Crystal record: Ba4ZrTa2RuO12 (R-3m)

This crystal was built from Ba4ZrRu3O12 (R-3m) by replacing 66.7% of the Ru by Ta in an ordered pattern.

Method
r2SCAN: meta-GGA DFT (our DFT code), gave the structure
HSE06: hybrid DFT (our DFT code), at the r2SCAN geometry
PBEsol: plane-wave DFT (our DFT code), relaxed for itself
MACE-MPA-0: machine-learned potential, relaxed for itself

Computing times, on virtual CPUs of a shared AMD EPYC server
Method | k-points | One run
r2SCAN (our DFT code) | 7×7×7 | 3 min on 1 CPU
r2SCAN (VASP) | 7×7×7 | not given
PBEsol (our DFT code) | 7×7×7 | 2.1 min on 1 CPU
r2SCAN (our DFT code, second run) | 7×7×7 | 90 s on 1 CPU
HISS (our DFT code) | 4×4×4 | 48 s on 4 CPUs
HSE06 (our DFT code) | 7×7×7 | 54 s on 16 CPUs
HSE06 (VASP) | 4×4×4 | not given
MACE-MPA-0 | n/a | under 1 s on 1 CPU
PBEsol+DMFT (w2dynamics) | 8×8×8 | not given
One run is the wall time to compute the 20-atom cell from scratch, at fixed geometry with those k-points, plus any analysis of its bands, orbitals and charges, which differs between methods. DMFT's k-points and times are for primitive cells, which can have fewer atoms, and one run covers its bands and all the iterations of its loop.

Structure
data_Ba4ZrTa2RuO12
_symmetry_space_group_name_H-M 'R-3m'
_symmetry_Int_Tables_number 166
_cell_length_a 5.873
_cell_length_b 5.873
_cell_length_c 29.349
_cell_angle_alpha 90
_cell_angle_beta 90
_cell_angle_gamma 120
loop_
_atom_site_label
_atom_site_fract_x
_atom_site_fract_y
_atom_site_fract_z
O1 0.0185 0.5093 0.1197
O2 0.1708 0.3415 0.0401
Zr1 0 0 0
Ru1 0 0 0.5
Ta1 0 0 0.4119
Ba1 0 0 0.1362
Ba2 0 0 0.2841

Zr has 6 O at 2.10 Å.

Properties
Property | r2SCAN | HSE06 | PBEsol | MACE-MPA-0
Band gap (eV) | 1.29 | 2.43 | 0.75 | n/a
Formation energy (eV/atom) | −3.085 | n/a | −2.882 | −2.915
Volume per atom (Å³) | 14.61 | n/a | 14.33 | 15.03
Bulk modulus (GPa) | n/a | n/a | n/a | 119
Harmonic-mean electron mass (m_e) | 0.946 | 0.894 | 0.910 | n/a

In r2SCAN the gap is indirect; the valence edge is mainly Ru d; the conduction edge is mainly Ta d and Zr d. The hybrid HISS in our DFT code disagrees on the band gap, giving 3.22 eV. Dynamical mean-field theory (PBEsol+DMFT in w2dynamics; U = 4.8 eV and J = 0.62 eV on Ru d; a static U of 8 eV on O p) describes the paramagnet at 600 K. Such results depend on U and J. The paramagnet is an insulator, but the Monte Carlo doesn't settle the size of its gap. It has no large unscreened d moment.

Stability
At 0 K, PBEsol finds it unstable, with imaginary vibration at the zone centre (down to 39i cm⁻¹).